Relaxed structures: MnCoPd2

A uniaxial stress strained MnCoPd2 along [001]. Positive strain is tensile. Indices refer to the conventional cell of the ordered crystal (Pmmm). On the tetragonal axes of the simpler crystal in which Mn and Co aren't told apart, [001] is of the type <100>. The atoms and the rest of the lattice relaxed, so that the only stress is the imposed one.

MnCoPd2 (Pmmm), spin-polarized, relaxed in AM05 (VASP):
{"group": "Pmmm", "cell": {"a": 2.708, "b": 3.67, "c": 5.357}, "sites": [["Co", "1c", 0, 0, 0.5], ["Mn", "1a", 0, 0, 0], ["Pd", "2t", 0.5, 0.5, 0.2558]]}

MnCoPd2 (Pmmm), -0.5% uniaxial strain along [001], spin-polarized, relaxed in PBE (GPAW):
{"group": "Pmmm", "cell": {"a": 2.767, "b": 3.743, "c": 5.435}, "sites": [["Co", "1c", 0, 0, 0.5], ["Mn", "1a", 0, 0, 0], ["Pd", "2t", 0.5, 0.5, 0.2555]]}

MnCoPd2 (Pmmm), -0.5% uniaxial strain along [001], spin-polarized, relaxed in AM05 (VASP):
{"group": "Pmmm", "cell": {"a": 2.708, "b": 3.68, "c": 5.331}, "sites": [["Co", "1c", 0, 0, 0.5], ["Mn", "1a", 0, 0, 0], ["Pd", "2t", 0.5, 0.5, 0.2555]]}

MnCoPd2 (Pmmm), +0.5% uniaxial strain along [001], spin-polarized, relaxed in PBE (GPAW):
{"group": "Pmmm", "cell": {"a": 2.769, "b": 3.72, "c": 5.49}, "sites": [["Co", "1c", 0, 0, 0.5], ["Mn", "1a", 0, 0, 0], ["Pd", "2t", 0.5, 0.5, 0.256]]}

MnCoPd2 (Pmmm), +0.5% uniaxial strain along [001], spin-polarized, relaxed in AM05 (VASP):
{"group": "Pmmm", "cell": {"a": 2.709, "b": 3.659, "c": 5.384}, "sites": [["Co", "1c", 0, 0, 0.5], ["Mn", "1a", 0, 0, 0], ["Pd", "2t", 0.5, 0.5, 0.256]]}

MnCoPd2 (Pmmm), +1% uniaxial strain along [001], spin-polarized, relaxed in PBE (GPAW):
{"group": "Pmmm", "cell": {"a": 2.771, "b": 3.708, "c": 5.517}, "sites": [["Co", "1c", 0, 0, 0.5], ["Mn", "1a", 0, 0, 0], ["Pd", "2t", 0.5, 0.5, 0.2563]]}

MnCoPd2 (Pmmm), +1% uniaxial strain along [001], spin-polarized, relaxed in AM05 (VASP):
{"group": "Pmmm", "cell": {"a": 2.71, "b": 3.648, "c": 5.411}, "sites": [["Co", "1c", 0, 0, 0.5], ["Mn", "1a", 0, 0, 0], ["Pd", "2t", 0.5, 0.5, 0.2562]]}

MnCoPd2 (Pmmm), +1% uniaxial strain along [001], other dimensions held, spin-polarized, relaxed in PBE (GPAW):
{"group": "Pmmm", "cell": {"a": 2.768, "b": 3.732, "c": 5.517}, "sites": [["Co", "1c", 0, 0, 0.5], ["Mn", "1a", 0, 0, 0], ["Pd", "2t", 0.5, 0.5, 0.2562]]}

MnCoPd2 (Pmmm), +1% uniaxial strain along [001], other dimensions held, spin-polarized, relaxed in AM05 (VASP):
{"group": "Pmmm", "cell": {"a": 2.708, "b": 3.669, "c": 5.411}, "sites": [["Co", "1c", 0, 0, 0.5], ["Mn", "1a", 0, 0, 0], ["Pd", "2t", 0.5, 0.5, 0.2562]]}
